Hexagonal Hf3ZrTi2N6 from first principles

This crystal was derived from Hf3ZrNb2N6 (P-6m2; itself made from HfN by substitution) by replacing Nb by Ti.

We optimised the atoms and lattice with plane-wave r2SCAN in our DFT code, keeping the symmetry. For comparison we relaxed it with PBEsol (our DFT code).

Computing times, on virtual CPUs of a shared AMD EPYC server
Method | k-points | One run
r2SCAN (our DFT code) | 12×12×2 | 1.7 min on 1 CPU
PBEsol (our DFT code) | 12×12×2 | 51 s on 1 CPU
MS-PBEl (VASP) | 12×12×2 | not given
SCAN (GPAW) | 12×12×2 | not given
HSE06 (our DFT code) | 11×11×2 | 55 s on 6 CPUs
PBEsol+DMFT (w2dynamics) | 14×14×2 | not given
One run is the wall time to compute the 12-atom cell from scratch, at fixed geometry with those k-points, plus any analysis of its bands, orbitals and charges, which differs between methods. DMFT's k-points and times are for primitive cells, which can have fewer atoms, and one run covers its bands and all the iterations of its loop.

The resistivity is only the part that phonons cause in a perfect, ordered crystal, by the Boltzmann equation with harmonic phonons and no thermal expansion. In tests, half of 74 compounds measured 1.1 to 2 times r2SCAN's value, or 1.2 to 2.1 times PBEsol's, in part from their defects. A quarter measured more, carbides often several times as much, and a few about a third less than was computed. Spin-orbit coupling is left out, and can matter with Hf: in tests with Ta, W, Re, Ir and Pt, leaving it out put the resistivity 4 to 36% low. The mean over directions is the inverse of the mean conductivity, and is near a polycrystal's value.

The crystal is hexagonal (P-6m2). Its primitive cell in fractional coordinates:
a, b, c = 3.087, 3.087, 16.011 Å; α, β, γ = 90°, 90°, 120°
N 0 0 0.9146
N 0 0 0.0854
N 0 0 0.2551
N 0 0 0.4131
N 0 0 0.5869
N 0 0 0.7449
Zr 0.6667 0.3333 0.5
Ti 0.3333 0.6667 0.3353
Ti 0.3333 0.6667 0.6647
Hf 0.6667 0.3333 0.1714
Hf 0.3333 0.6667 0
Hf 0.6667 0.3333 0.8286

At 0 K, r2SCAN finds no imaginary vibration in a supercell of 600 atoms.

Property | Method and value
Formation energy (eV/atom) | r2SCAN gives −1.817, PBEsol gives −1.807
Volume per atom (Å³) | r2SCAN gives 11.01, PBEsol gives 10.80
Resistivity from phonons at 300 K (mean over directions), in μΩ cm | r2SCAN gives 24, PBEsol gives 18
Bulk modulus (GPa) | PBEsol gives 275

It has no band gap in r2SCAN, and the states at the Fermi level are mainly Hf d and Ti d. It has none in HSE06 either. Dynamical mean-field theory (PBEsol+DMFT in w2dynamics; U = 4.6 eV and J = 0.57 eV on Ti d; a static U of 6 eV on N p) describes the paramagnet at 600 K. Such results depend on U and J, and some true Mott insulators stay metals. The paramagnet is a Fermi liquid. It has a mass enhancement of 1.1 and no large unscreened d moment.